Relaxed structures: HfPd3

The outermost plane of Pd on both faces of a (0001) film of HfPd3 was replaced by Ni, Ag or Pt. The film has 20 atoms in its cell. They relaxed, at the in-plane lattice that an earlier step gave it.

A (0001) film of HfPd3, about 12 Å thick, relaxed in PBEsol:
20
Lattice="5.5855 0 0 -2.7927 4.8372 0 0 0 22.1885" pbc="T T F"
Pd 1.377 0.795 6.522
Pd 4.209 0.795 6.522
Pd 2.793 3.247 6.522
Hf 0 3.225 6.684
Hf 0 0 8.711
Pd 2.793 0.024 8.825
Pd 1.417 2.407 8.825
Pd 4.169 2.407 8.825
Pd 1.396 0.806 11.094
Pd 4.189 0.806 11.094
Hf 0 3.225 11.094
Pd 2.793 3.225 11.094
Pd 0 1.589 13.363
Pd -1.417 4.043 13.363
Pd 1.417 4.043 13.363
Hf 2.793 1.612 13.477
Hf 0 3.225 15.505
Pd 1.416 0.818 15.667
Pd 4.169 0.818 15.667
Pd 2.793 3.202 15.667

A (0001) film of HfPd3, about 12 Å thick, relaxed in r2SCAN:
20
Lattice="5.5855 0 0 -2.7927 4.8372 0 0 0 22.1885" pbc="T T F"
Pd 1.378 0.796 6.462
Pd 4.207 0.796 6.462
Pd 2.793 3.246 6.462
Hf 0 3.225 6.649
Hf 0 0 8.669
Pd 2.793 0.022 8.803
Pd 1.416 2.407 8.803
Pd 4.17 2.407 8.803
Pd 1.396 0.806 11.094
Pd 4.189 0.806 11.094
Hf 0 3.225 11.094
Pd 2.793 3.225 11.094
Pd 0 1.59 13.385
Pd -1.416 4.042 13.385
Pd 1.416 4.042 13.385
Hf 2.793 1.612 13.519
Hf 0 3.225 15.54
Pd 1.415 0.817 15.726
Pd 4.171 0.817 15.726
Pd 2.793 3.204 15.726

A (0001) film of HfPd3, about 12 Å thick, with Ni for the outermost Pd, relaxed in PBEsol:
20
Lattice="5.5855 0 0 -2.7927 4.8372 0 0 0 22.1448" pbc="T T F"
Ni 1.268 0.732 6.695
Ni 4.317 0.732 6.695
Hf 0 3.225 6.682
Ni 2.793 3.373 6.695
Hf 0 0 8.744
Pd 2.793 0.038 8.773
Pd 1.429 2.399 8.773
Pd 4.156 2.399 8.773
Pd 1.396 0.806 11.072
Pd 4.189 0.806 11.072
Hf 0 3.225 11.072
Pd 2.793 3.225 11.072
Pd 0 1.574 13.372
Hf 2.793 1.612 13.4
Pd -1.429 4.05 13.372
Pd 1.429 4.05 13.372
Ni 1.524 0.88 15.45
Ni 4.061 0.88 15.45
Ni 2.793 3.077 15.45
Hf 0 3.225 15.463

A (0001) film of HfPd3, about 12 Å thick, with Ni for the outermost Pd, relaxed in r2SCAN:
20
Lattice="5.5855 0 0 -2.7927 4.8372 0 0 0 22.1448" pbc="T T F"
Hf 0 3.225 6.638
Ni 1.269 0.733 6.651
Ni 4.316 0.733 6.651
Ni 2.793 3.372 6.651
Hf 0 0 8.708
Pd 2.793 0.037 8.75
Pd 1.428 2.4 8.75
Pd 4.157 2.4 8.75
Pd 1.396 0.806 11.072
Pd 4.189 0.806 11.072
Hf 0 3.225 11.072
Pd 2.793 3.225 11.072
Pd 0 1.576 13.395
Hf 2.793 1.612 13.437
Pd -1.428 4.049 13.395
Pd 1.428 4.049 13.395
Ni 1.524 0.88 15.494
Ni 4.062 0.88 15.494
Ni 2.793 3.078 15.494
Hf 0 3.225 15.506

A (0001) film of HfPd3, about 12 Å thick, with Ag for the outermost Pd, relaxed in PBEsol:
20
Lattice="5.5855 0 0 -2.7927 4.8372 0 0 0 22.1448" pbc="T T F"
Ag 1.408 0.813 6.196
Ag 4.177 0.813 6.196
Ag 2.793 3.211 6.196
Hf 0 3.225 6.657
Hf 0 0 8.738
Pd 2.793 0.028 8.763
Pd 1.421 2.404 8.763
Pd 4.165 2.404 8.763
Pd 1.396 0.806 11.072
Pd 4.189 0.806 11.072
Hf 0 3.225 11.072
Pd 2.793 3.225 11.072
Pd 0 1.584 13.381
Hf 2.793 1.612 13.407
Pd -1.421 4.045 13.381
Pd 1.421 4.045 13.381
Hf 0 3.225 15.488
Ag 1.384 0.799 15.949
Ag 4.201 0.799 15.949
Ag 2.793 3.239 15.949

A (0001) film of HfPd3, about 12 Å thick, with Ag for the outermost Pd, relaxed in r2SCAN:
20
Lattice="5.5855 0 0 -2.7927 4.8372 0 0 0 22.1448" pbc="T T F"
Ag 1.407 0.812 6.057
Ag 4.178 0.812 6.057
Ag 2.793 3.212 6.057
Hf 0 3.225 6.652
Hf 0 0 8.694
Pd 2.793 0.031 8.742
Pd 1.424 2.403 8.742
Pd 4.162 2.403 8.742
Pd 1.396 0.806 11.072
Pd 4.189 0.806 11.072
Hf 0 3.225 11.072
Pd 2.793 3.225 11.072
Pd 0 1.581 13.403
Pd -1.424 4.047 13.403
Pd 1.424 4.047 13.403
Hf 2.793 1.612 13.451
Hf 0 3.225 15.493
Ag 1.386 0.8 16.087
Ag 4.2 0.8 16.087
Ag 2.793 3.237 16.087

A (0001) film of HfPd3, about 12 Å thick, with Pt for the outermost Pd, relaxed in PBEsol:
20
Lattice="5.5855 0 0 -2.7927 4.8372 0 0 0 22.1448" pbc="T T F"
Pt 1.375 0.794 6.491
Pt 4.211 0.794 6.491
Pt 2.793 3.25 6.491
Hf 0 3.225 6.609
Hf 0 0 8.685
Pd 2.793 0.02 8.814
Pd 1.414 2.409 8.814
Pd 4.172 2.409 8.814
Pd 1.396 0.806 11.072
Pd 4.189 0.806 11.072
Hf 0 3.225 11.072
Pd 2.793 3.225 11.072
Pd 0 1.592 13.331
Pd -1.414 4.041 13.331
Pd 1.414 4.041 13.331
Hf 2.793 1.612 13.46
Hf 0 3.225 15.536
Pt 1.418 0.819 15.654
Pt 4.167 0.819 15.654
Pt 2.793 3.2 15.654

A (0001) film of HfPd3, about 12 Å thick, with Pt for the outermost Pd, relaxed in r2SCAN:
20
Lattice="5.5855 0 0 -2.7927 4.8372 0 0 0 22.1448" pbc="T T F"
Pt 1.377 0.795 6.431
Pt 4.208 0.795 6.431
Pt 2.793 3.247 6.431
Hf 0 3.225 6.573
Hf 0 0 8.631
Pd 2.793 0.018 8.796
Pd 1.412 2.41 8.796
Pd 4.173 2.41 8.796
Pd 1.396 0.806 11.072
Pd 4.189 0.806 11.072
Hf 0 3.225 11.072
Pd 2.793 3.225 11.072
Pd 0 1.594 13.349
Pd -1.412 4.04 13.349
Pd 1.412 4.04 13.349
Hf 2.793 1.612 13.514
Hf 0 3.225 15.572
Pt 1.416 0.817 15.713
Pt 4.17 0.817 15.713
Pt 2.793 3.203 15.713
